Relaxed structures: ZnSiO3

In ZnSiO3, every Zn atom was replaced by Mg, Cu or Cd. Each began in the structure of ZnSiO3, and the atoms and the lattice relaxed within its symmetry.

CuSiO3 (Imm2), spin-polarized, unstable to distortion according to a learned potential, relaxed in r2SCAN:
{"group": "Imm2", "cell": {"a": 2.711, "b": 10.817, "c": 5.867}, "sites": [["Cu", "4d", 0, 0.2515, 0.6305], ["O", "2b", 0, 0.5, 0.0384], ["O", "2b", 0, 0.5, 0.6444], ["O", "4d", 0, 0.1079, 0.8427], ["O", "4d", 0, 0.1659, 0.3439], ["Si", "2a", 0, 0, 0.3437], ["Si", "2b", 0, 0.5, 0.3393]]}

CuSiO3 (Imm2), spin-polarized, unstable to distortion according to a learned potential, relaxed in PBEsol:
{"group": "Imm2", "cell": {"a": 2.703, "b": 10.836, "c": 5.89}, "sites": [["Cu", "4d", 0, 0.2535, 0.6329], ["O", "2b", 0, 0.5, 0.0362], ["O", "2b", 0, 0.5, 0.6452], ["O", "4d", 0, 0.1073, 0.8423], ["O", "4d", 0, 0.1681, 0.3433], ["Si", "2a", 0, 0, 0.3428], ["Si", "2b", 0, 0.5, 0.3388]]}

CdSiO3 (Imm2), relaxed in r2SCAN:
{"group": "Imm2", "cell": {"a": 2.793, "b": 11.451, "c": 6.096}, "sites": [["Cd", "4d", 0, 0.2661, 0.6143], ["O", "2b", 0, 0.5, 0.045], ["O", "2b", 0, 0.5, 0.6494], ["O", "4d", 0, 0.1024, 0.8486], ["O", "4d", 0, 0.1524, 0.3436], ["Si", "2a", 0, 0, 0.35], ["Si", "2b", 0, 0.5, 0.3426]]}

CdSiO3 (Imm2), relaxed in PBEsol:
{"group": "Imm2", "cell": {"a": 2.793, "b": 11.454, "c": 6.102}, "sites": [["Cd", "4d", 0, 0.2649, 0.6153], ["O", "2b", 0, 0.5, 0.0442], ["O", "2b", 0, 0.5, 0.6496], ["O", "4d", 0, 0.1026, 0.8485], ["O", "4d", 0, 0.1534, 0.3431], ["Si", "2a", 0, 0, 0.3494], ["Si", "2b", 0, 0.5, 0.343]]}

CdSiO3 (Imm2), held on the lattice of ZnSiO3, relaxed in r2SCAN:
{"group": "Imm2", "cell": {"a": 2.743, "b": 10.845, "c": 5.851}, "sites": [["Cd", "4d", 0, 0.268, 0.6112], ["O", "2b", 0, 0.5, 0.0485], ["O", "2b", 0, 0.5, 0.6466], ["O", "4d", 0, 0.1066, 0.8504], ["O", "4d", 0, 0.1531, 0.3428], ["Si", "2a", 0, 0, 0.3517], ["Si", "2b", 0, 0.5, 0.3443]]}

CdSiO3 (Imm2), held on the lattice of ZnSiO3, relaxed in PBEsol:
{"group": "Imm2", "cell": {"a": 2.748, "b": 10.848, "c": 5.862}, "sites": [["Cd", "4d", 0, 0.2672, 0.6118], ["O", "2b", 0, 0.5, 0.048], ["O", "2b", 0, 0.5, 0.6471], ["O", "4d", 0, 0.1068, 0.8505], ["O", "4d", 0, 0.154, 0.3422], ["Si", "2a", 0, 0, 0.3513], ["Si", "2b", 0, 0.5, 0.3447]]}
